Relaxed structures: Zr3Ni4Sb2As2

One point defect at a time was put into Zr3Ni4Sb2As2: As vacancy; As-on-Sb antisite; Li interstitial. The perfect cell has 33 atoms. Its lattice was held, and the atoms relaxed.

Zr3Ni4Sb2As2 (Fmm2), relaxed in r2SCAN:
{"group": "Fmm2", "cell": {"a": 8.479, "b": 8.479, "c": 11.486}, "sites": [["As", "8b", 0.25, 0.25, 0], ["Ni", "8c", 0, 0.2433, 0.8775], ["Ni", "8d", 0.2433, 0, 0.1225], ["Sb", "4a", 0, 0, 0.2652], ["Sb", "4a", 0, 0, 0.7349], ["Zr", "4a", 0, 0, 0], ["Zr", "8b", 0.25, 0.25, 0.25]]}

Zr3Ni4Sb2As2 (Fmm2), relaxed in PBEsol:
{"group": "Fmm2", "cell": {"a": 8.417, "b": 8.417, "c": 11.408}, "sites": [["As", "8b", 0.25, 0.25, 0.5], ["Ni", "8c", 0, 0.2437, 0.8783], ["Ni", "8d", 0.2437, 0, 0.1217], ["Sb", "4a", 0, 0, 0.2655], ["Sb", "4a", 0, 0, 0.7345], ["Zr", "4a", 0, 0, 0], ["Zr", "8b", 0.25, 0.25, 0.25]]}

Zr3Ni4Sb2As2 (Fmm2), relaxed in r2SCAN+rVV10:
{"group": "Fmm2", "cell": {"a": 8.451, "b": 8.451, "c": 11.446}, "sites": [["As", "8b", 0.25, 0.25, 0.5], ["Ni", "8c", 0, 0.2436, 0.8779], ["Ni", "8d", 0.2436, 0, 0.1221], ["Sb", "4a", 0, 0, 0.2654], ["Sb", "4a", 0, 0, 0.7345], ["Zr", "4a", 0, 0, 0], ["Zr", "8b", 0.25, 0.25, 0.25]]}

A neutral As vacancy in Zr3Ni4Sb2As2 (Fmm2), 33-atom cell, spin-polarized, relaxed in r2SCAN:
32
Lattice="-2.998 2.998 5.7431 2.998 -2.998 5.7431 11.9918 5.9959 0" pbc="T T T"
Ni 4.616 1.526 1.403
Ni 7.461 4.542 1.405
Sb 2.998 2.997 2.693
Sb 8.994 2.998 2.693
Zr 2.998 0 2.795
Zr 6.004 2.996 2.873
Zr 8.991 6.001 2.881
Sb 0.004 0.011 3.056
Ni 1.636 1.457 4.308
Ni 7.54 1.535 4.338
Ni 4.477 4.455 4.341
Ni 10.448 4.461 4.338
Zr 3.057 2.982 5.744
As 6.005 2.989 5.748
Zr 8.994 2.998 5.739
As 11.983 3.007 5.748
Zr 14.931 3.014 5.744
As 3.034 6.003 5.735
As 8.958 5.989 5.735
As 2.998 0 5.765
Ni 7.528 4.452 7.148
Ni 10.374 7.468 7.146
Ni 1.54 -1.531 7.172
Ni 4.456 1.531 7.172
Sb 0 0.001 8.436
Zr 5.999 2.992 8.624
Zr 8.985 5.998 8.616
Zr 2.998 0 8.668
Sb 2.994 2.987 8.799
Sb 8.994 2.998 8.78
Ni 1.362 1.541 10.051
Ni 10.513 4.539 10.084

A neutral As vacancy in Zr3Ni4Sb2As2 (Fmm2), 33-atom cell, spin-polarized, relaxed in PBEsol:
32
Lattice="-2.9758 2.9758 5.7038 2.9758 -2.9758 5.7038 11.903 5.9515 0" pbc="T T T"
Ni 4.568 1.517 1.385
Ni 7.408 4.507 1.388
Sb 2.972 2.978 2.673
Sb 8.927 2.976 2.672
Zr 2.976 0 2.775
Zr 5.958 2.975 2.853
Zr 8.925 5.955 2.859
Sb 0.001 0.006 3.033
Ni 1.616 1.443 4.287
Ni 7.481 1.524 4.316
Ni 4.442 4.423 4.322
Ni 10.373 4.428 4.316
As 2.976 0 5.73
Zr 3.016 2.967 5.706
As 5.957 2.966 5.708
Zr 8.927 2.976 5.7
As 11.898 2.986 5.708
Zr 14.838 2.985 5.706
As 8.891 5.942 5.694
As 3.012 5.961 5.694
Ni 1.531 -1.52 7.113
Ni 4.42 1.52 7.113
Ni 7.471 4.42 7.092
Ni 10.311 7.41 7.089
Sb 0.004 -0.002 8.377
Zr 2.976 0 8.609
Zr 5.954 2.972 8.563
Zr 8.921 5.952 8.557
Sb 2.975 2.97 8.736
Sb 8.927 2.976 8.727
Ni 1.36 1.533 9.991
Ni 10.437 4.504 10.026

A neutral As vacancy in Zr3Ni4Sb2As2 (Fmm2), 33-atom cell, spin-polarized, relaxed in r2SCAN+rVV10:
32
Lattice="-2.9879 2.9879 5.7231 2.9879 -2.9879 5.7231 11.9516 5.9758 0" pbc="T T T"
Ni 4.588 1.521 1.386
Ni 7.438 4.525 1.394
Sb 2.985 2.987 2.681
Sb 8.964 2.988 2.679
Zr 2.988 0 2.786
Zr 5.981 2.984 2.858
Zr 8.961 5.981 2.869
Sb 0.005 0.01 3.049
Ni 1.624 1.448 4.304
Ni 7.511 1.53 4.325
Ni 4.463 4.441 4.329
Ni 10.416 4.446 4.325
Zr 3.04 2.971 5.724
As 5.983 2.978 5.726
Zr 8.964 2.988 5.718
As 11.944 2.998 5.726
Zr 14.887 3.005 5.724
As 3.023 5.983 5.712
As 8.929 5.968 5.712
As 2.988 0 5.753
Ni 1.537 -1.525 7.146
Ni 4.439 1.525 7.146
Ni 7.502 4.439 7.118
Ni 10.352 7.443 7.11
Sb 0.002 0.001 8.404
Zr 5.978 2.983 8.592
Zr 8.959 5.98 8.582
Zr 2.988 0 8.657
Sb 2.983 2.978 8.772
Sb 8.964 2.988 8.753
Ni 1.364 1.54 10.027
Ni 10.477 4.523 10.052

A neutral As-on-Sb antisite in Zr3Ni4Sb2As2 (Fmm2), 33-atom cell, relaxed in r2SCAN:
{"group": "Fmm2", "cell": {"a": 8.479, "b": 25.438, "c": 11.486}, "sites": [["As", "4a", 0, 0, 0.2583], ["As", "8b", 0.25, 0.25, 0.4997], ["As", "16e", 0.2492, 0.0826, 0.0004], ["Ni", "8c", 0, 0.0805, 0.8777], ["Ni", "8c", 0, 0.0819, 0.3757], ["Ni", "8c", 0, 0.2473, 0.3771], ["Ni", "8d", 0.2405, 0, 0.1251], ["Ni", "16e", 0.2429, 0.1658, 0.6227], ["Sb", "4a", 0, 0, 0.7359], ["Sb", "8c", 0, 0.166, 0.7649], ["Sb", "8c", 0, 0.1661, 0.2346], ["Zr", "4a", 0, 0, 0.003], ["Zr", "8b", 0.25, 0.25, 0.2494], ["Zr", "8c", 0, 0.1651, 0.4989], ["Zr", "16e", 0.2463, 0.0818, 0.2511]]}

A neutral As-on-Sb antisite in Zr3Ni4Sb2As2 (Fmm2), 33-atom cell, relaxed in PBEsol:
{"group": "Fmm2", "cell": {"a": 8.417, "b": 25.25, "c": 11.408}, "sites": [["As", "4a", 0, 0, 0.2588], ["As", "8b", 0.25, 0.25, 0.4997], ["As", "16e", 0.2493, 0.0826, 0.0004], ["Ni", "8c", 0, 0.0806, 0.8784], ["Ni", "8c", 0, 0.0815, 0.3765], ["Ni", "8c", 0, 0.2474, 0.3778], ["Ni", "8d", 0.2407, 0, 0.1245], ["Ni", "16e", 0.2432, 0.1659, 0.6219], ["Sb", "4a", 0, 0, 0.7354], ["Sb", "8c", 0, 0.166, 0.7652], ["Sb", "8c", 0, 0.1661, 0.2343], ["Zr", "4a", 0, 0, 0.003], ["Zr", "8b", 0.25, 0.25, 0.2494], ["Zr", "8c", 0, 0.165, 0.4987], ["Zr", "16e", 0.2463, 0.0818, 0.2511]]}

A neutral As-on-Sb antisite in Zr3Ni4Sb2As2 (Fmm2), 33-atom cell, relaxed in r2SCAN+rVV10:
{"group": "Fmm2", "cell": {"a": 8.451, "b": 25.353, "c": 11.446}, "sites": [["As", "4a", 0, 0, 0.2587], ["As", "8b", 0.25, 0.25, 0.4998], ["As", "16e", 0.2493, 0.0826, 0.0004], ["Ni", "8c", 0, 0.0806, 0.878], ["Ni", "8c", 0, 0.0817, 0.3762], ["Ni", "8c", 0, 0.2474, 0.3774], ["Ni", "8d", 0.2409, 0, 0.1247], ["Ni", "16e", 0.2432, 0.1658, 0.6223], ["Sb", "4a", 0, 0, 0.7355], ["Sb", "8c", 0, 0.166, 0.7652], ["Sb", "8c", 0, 0.1661, 0.2343], ["Zr", "4a", 0, 0, 0.003], ["Zr", "8b", 0.25, 0.25, 0.2494], ["Zr", "8c", 0, 0.1651, 0.4988], ["Zr", "16e", 0.2463, 0.0818, 0.2511]]}

A neutral Li interstitial in Zr3Ni4Sb2As2 (Fmm2), 33-atom cell, relaxed in r2SCAN:
{"group": "Fmm2", "cell": {"a": 8.479, "b": 25.438, "c": 11.486}, "sites": [["As", "8b", 0.25, 0.25, 0.4997], ["As", "16e", 0.2497, 0.0834, 0.5005], ["Li", "4a", 0, 0, 0.5002], ["Ni", "8c", 0, 0.0812, 0.8791], ["Ni", "8c", 0, 0.0853, 0.3768], ["Ni", "8c", 0, 0.2477, 0.3776], ["Ni", "8d", 0.2452, 0, 0.123], ["Ni", "16e", 0.2427, 0.1665, 0.6219], ["Sb", "4a", 0, 0, 0.2602], ["Sb", "4a", 0, 0, 0.7407], ["Sb", "8c", 0, 0.1668, 0.7654], ["Sb", "8c", 0, 0.1669, 0.2333], ["Zr", "4a", 0, 0, 0.0009], ["Zr", "8b", 0.25, 0.25, 0.2495], ["Zr", "8c", 0, 0.1671, 0.4994], ["Zr", "16e", 0.2495, 0.0839, 0.7503]]}

A neutral Li interstitial in Zr3Ni4Sb2As2 (Fmm2), 33-atom cell, relaxed in PBEsol:
{"group": "Fmm2", "cell": {"a": 8.417, "b": 25.25, "c": 11.408}, "sites": [["As", "8b", 0.25, 0.25, 0.4997], ["As", "16e", 0.2499, 0.0836, 0.0005], ["Li", "4a", 0, 0, 0.5002], ["Ni", "8c", 0, 0.0815, 0.88], ["Ni", "8c", 0, 0.0852, 0.3774], ["Ni", "8c", 0, 0.2479, 0.3783], ["Ni", "8d", 0.2456, 0, 0.1223], ["Ni", "16e", 0.2431, 0.1665, 0.6211], ["Sb", "4a", 0, 0, 0.2603], ["Sb", "4a", 0, 0, 0.7408], ["Sb", "8c", 0, 0.1668, 0.7656], ["Sb", "8c", 0, 0.1669, 0.2329], ["Zr", "4a", 0, 0, 0.001], ["Zr", "8b", 0.25, 0.25, 0.2495], ["Zr", "8c", 0, 0.167, 0.4994], ["Zr", "16e", 0.2495, 0.0839, 0.7502]]}

A neutral Li interstitial in Zr3Ni4Sb2As2 (Fmm2), 33-atom cell, relaxed in r2SCAN+rVV10:
{"group": "Fmm2", "cell": {"a": 8.451, "b": 25.353, "c": 11.446}, "sites": [["As", "8b", 0.25, 0.25, 0.4997], ["As", "16e", 0.2498, 0.0835, 0.5005], ["Li", "4a", 0, 0, 0.5002], ["Ni", "8c", 0, 0.0814, 0.8796], ["Ni", "8c", 0, 0.0853, 0.3771], ["Ni", "8c", 0, 0.2479, 0.3779], ["Ni", "8d", 0.2455, 0, 0.1228], ["Ni", "16e", 0.2431, 0.1665, 0.6215], ["Sb", "4a", 0, 0, 0.2604], ["Sb", "4a", 0, 0, 0.7406], ["Sb", "8c", 0, 0.1668, 0.7656], ["Sb", "8c", 0, 0.1669, 0.2329], ["Zr", "4a", 0, 0, 0.0009], ["Zr", "8b", 0.25, 0.25, 0.2495], ["Zr", "8c", 0, 0.1671, 0.4994], ["Zr", "16e", 0.2495, 0.0839, 0.7503]]}
